Relaxed structures: PtAg

In PtAg, every Ag atom was replaced by Ni, Cu, Cd or Au. Each began in the structure of PtAg, and the atoms and the lattice relaxed within its symmetry.

PtCd (R-3m), relaxed in PBEsol (GPAW) (doubtful):
{"group": "R-3m", "cell": {"a": 2.92, "c": 13.574}, "sites": [["Cd", "3a", 0, 0, 0], ["Pt", "3b", 0, 0, 0.5]]}

PtCu (R-3m), held on the lattice of PtAg, relaxed in PBEsol (GPAW):
{"group": "R-3m", "cell": {"a": 2.779, "c": 14.014}, "sites": [["Cu", "3a", 0, 0, 0], ["Pt", "3b", 0, 0, 0.5]]}
